Relaxed structures: CdSnO3

In CdSnO3, every Cd atom was replaced by Ca, Sr or Pb. Each began in the structure of CdSnO3, and the atoms and the lattice relaxed within its symmetry.

CdSnO3 (R-3), relaxed in r2SCAN (our DFT code):
{"group": "R-3", "cell": {"a": 5.476, "c": 15.022}, "sites": [["Cd", "6c", 0, 0, 0.1342], ["O", "18f", 0.0202, 0.6355, 0.9235], ["Sn", "6c", 0, 0, 0.3458]]}

CdSnO3 (R-3), relaxed in HSEsol+SOC (our DFT code):
{"group": "R-3", "cell": {"a": 5.423, "c": 14.876}, "sites": [["Cd", "6c", 0, 0, 0.1341], ["O", "18f", 0.0203, 0.3841, 0.9236], ["Sn", "6c", 0, 0, 0.3458]]}

CdSnO3 (R-3), relaxed in vdW-DF (SIESTA):
{"group": "R-3", "cell": {"a": 5.664, "c": 15.423}, "sites": [["Cd", "6c", 0, 0, 0.1325], ["O", "18f", 0.0229, 0.6365, 0.9227], ["Sn", "6c", 0, 0, 0.3474]]}

CaSnO3 (R-3), relaxed in r2SCAN (our DFT code):
{"group": "R-3", "cell": {"a": 5.502, "c": 15.301}, "sites": [["Ca", "6c", 0, 0, 0.1376], ["O", "18f", 0.0195, 0.3885, 0.924], ["Sn", "6c", 0, 0, 0.3455]]}

CaSnO3 (R-3), relaxed in HSEsol+SOC (our DFT code):
{"group": "R-3", "cell": {"a": 5.454, "c": 15.166}, "sites": [["Ca", "6c", 0, 0, 0.1377], ["O", "18f", 0.0196, 0.3888, 0.9242], ["Sn", "6c", 0, 0, 0.3456]]}

CaSnO3 (R-3), relaxed in vdW-DF (SIESTA):
{"group": "R-3", "cell": {"a": 5.67, "c": 15.608}, "sites": [["Ca", "6c", 0, 0, 0.1368], ["O", "18f", 0.0222, 0.6344, 0.9229], ["Sn", "6c", 0, 0, 0.3473]]}

SrSnO3 (R-3), relaxed in r2SCAN (our DFT code):
{"group": "R-3", "cell": {"a": 5.61, "c": 16.197}, "sites": [["O", "18f", 0.0143, 0.402, 0.9272], ["Sn", "6c", 0, 0, 0.3421], ["Sr", "6c", 0, 0, 0.1337]]}

SrSnO3 (R-3), relaxed in PBEsol (our DFT code):
{"group": "R-3", "cell": {"a": 5.611, "c": 16.088}, "sites": [["O", "18f", 0.0153, 0.6138, 0.9263], ["Sn", "6c", 0, 0, 0.3425], ["Sr", "6c", 0, 0, 0.1336]]}

SrSnO3 (R-3), relaxed in HSEsol+SOC (our DFT code):
{"group": "R-3", "cell": {"a": 5.557, "c": 16.029}, "sites": [["O", "18f", 0.0146, 0.6132, 0.9273], ["Sn", "6c", 0, 0, 0.3422], ["Sr", "6c", 0, 0, 0.134]]}

SrSnO3 (R-3), relaxed in vdW-DF (SIESTA):
{"group": "R-3", "cell": {"a": 5.791, "c": 16.51}, "sites": [["O", "18f", 0.0166, 0.6155, 0.926], ["Sn", "6c", 0, 0, 0.3435], ["Sr", "6c", 0, 0, 0.1328]]}

PbSnO3 (R-3), relaxed in HSEsol+SOC (our DFT code):
{"group": "R-3", "cell": {"a": 5.367, "c": 20.948}, "sites": [["O", "18f", 0.0002, 0.6412, 0.9471], ["Pb", "6c", 0, 0, 0.1062], ["Sn", "6c", 0, 0, 0.3335]]}

PbSnO3 (R-3), held on the lattice of CdSnO3, relaxed in r2SCAN (our DFT code):
{"group": "R-3", "cell": {"a": 5.476, "c": 15.023}, "sites": [["O", "18f", 0.0168, 0.4362, 0.9186], ["Pb", "6c", 0, 0, 0.1229], ["Sn", "6c", 0, 0, 0.3435]]}

PbSnO3 (R-3), held on the lattice of CdSnO3, relaxed in PBEsol (our DFT code):
{"group": "R-3", "cell": {"a": 5.482, "c": 14.955}, "sites": [["O", "18f", 0.0174, 0.5815, 0.9178], ["Pb", "6c", 0, 0, 0.1219], ["Sn", "6c", 0, 0, 0.3437]]}

PbSnO3 (R-3), held on the lattice of CdSnO3, relaxed in HSEsol+SOC (our DFT code):
{"group": "R-3", "cell": {"a": 5.423, "c": 14.877}, "sites": [["O", "18f", 0.0175, 0.4396, 0.918], ["Pb", "6c", 0, 0, 0.123], ["Sn", "6c", 0, 0, 0.3437]]}

PbSnO3 (R-3), held on the lattice of CdSnO3, relaxed in HSE06 (VASP):
{"group": "R-3", "cell": {"a": 5.474, "c": 15.115}, "sites": [["O", "18f", 0.0166, 0.5855, 0.92], ["Pb", "6c", 0, 0, 0.1247], ["Sn", "6c", 0, 0, 0.3435]]}

PbSnO3 (R-3), held on the lattice of CdSnO3, relaxed in vdW-DF (SIESTA):
{"group": "R-3", "cell": {"a": 5.665, "c": 15.419}, "sites": [["O", "18f", 0.0183, 0.4241, 0.9202], ["Pb", "6c", 0, 0, 0.1239], ["Sn", "6c", 0, 0, 0.3447]]}
